Relaxed structures: MoNbAs3

In MoNbAs3, one As atom in 18 (next to 3 Mo and 1 Nb) was replaced by Si, P or Ge. All runs used one cell of 30 atoms, in which the atoms and the lattice relaxed.

Si substituting for As (next to 3 Mo and 1 Nb) in MoNbAs3 (C2/m), 1 in 18, relaxed in r2SCAN:
30
Lattice="6.9454 4.9501 -0.1279 -6.9454 4.9501 0.1279 1.0909 -4.9501 8.0016" pbc="T T T"
As 1.623 3.272 0.272
As 1.623 6.628 0.272
Si -5.317 4.95 0.378
Mo 4.073 3.301 1.017
Mo -2.873 1.649 1.145
Mo -2.898 4.95 1.162
As 6.34 3.306 2.338
As -0.605 1.644 2.466
As -0.636 4.95 2.491
Nb 1.33 0 2.881
As 3.337 1.655 2.912
Nb 1.307 3.309 2.893
As 3.339 4.95 2.911
Nb 1.307 6.591 2.893
As -3.608 3.296 3.04
As 4.696 1.653 4.972
Nb -0.214 -1.654 5.111
As -2.242 0 5.09
Nb -0.214 1.654 5.111
As -2.25 3.297 5.1
Nb -0.227 4.95 5.105
As 1.719 0 5.501
As 1.704 3.317 5.535
As -5.242 1.633 5.662
Mo 3.956 3.305 6.84
Mo 3.975 0 6.87
Mo -2.989 1.645 6.968
As 6.442 0 7.627
As -0.547 -1.638 7.73
As -0.547 1.638 7.73

P substituting for As (next to 3 Mo and 1 Nb) in MoNbAs3 (C2/m), 1 in 18, relaxed in r2SCAN:
30
Lattice="6.9951 4.9509 -0.1389 -6.9951 4.9509 0.1389 1.0866 -4.9509 7.9736" pbc="T T T"
As 1.649 3.289 0.261
As 1.649 6.613 0.261
P -5.207 4.951 0.414
Mo 4.092 3.305 1.019
Mo -2.903 1.646 1.158
Mo -2.896 4.951 1.163
As 6.378 3.305 2.327
As -0.617 1.646 2.466
As -0.619 4.951 2.491
Nb 1.338 0 2.806
As 3.352 1.658 2.908
Nb 1.318 3.298 2.87
As 3.341 4.951 2.899
Nb 1.318 6.604 2.87
As -3.644 3.293 3.047
As 4.73 1.658 4.945
Nb -0.238 -1.646 5.098
As -2.267 0 5.068
Nb -0.238 1.646 5.098
As -2.266 3.293 5.083
Nb -0.244 4.951 5.119
As 1.71 0 5.464
As 1.7 3.304 5.5
As -5.295 1.647 5.639
Mo 3.969 0 6.816
Mo 3.967 3.338 6.839
Mo -3.028 1.613 6.978
As 6.409 0 7.575
As -0.577 -1.654 7.71
As -0.577 1.654 7.71

Ge substituting for As (next to 3 Mo and 1 Nb) in MoNbAs3 (C2/m), 1 in 18, relaxed in r2SCAN:
30
Lattice="6.9376 4.9523 -0.1299 -6.9376 4.9523 0.1299 1.0875 -4.9523 8.0192" pbc="T T T"
As 1.624 3.28 0.271
As 1.624 6.624 0.271
Ge -5.398 4.952 0.383
Mo 4.072 3.299 1.017
Mo -2.865 1.653 1.147
Mo -2.881 4.952 1.164
As 6.326 3.3 2.357
As -0.612 1.652 2.487
As -0.637 4.952 2.495
Nb 1.314 0 2.916
As 3.332 1.65 2.911
Nb 1.309 3.311 2.898
As 3.341 4.952 2.914
Nb 1.309 6.594 2.898
As -3.605 3.303 3.041
As 4.689 1.65 4.98
Nb -0.215 -1.657 5.125
As -2.243 0 5.11
Nb -0.215 1.657 5.125
As -2.249 3.302 5.11
Nb -0.221 4.952 5.107
As 1.717 0 5.521
As 1.707 3.314 5.536
As -5.231 1.638 5.666
Mo 3.96 3.287 6.842
Mo 3.974 0 6.884
Mo -2.977 1.666 6.972
As 6.442 0 7.641
As -0.54 -1.637 7.749
As -0.54 1.637 7.749
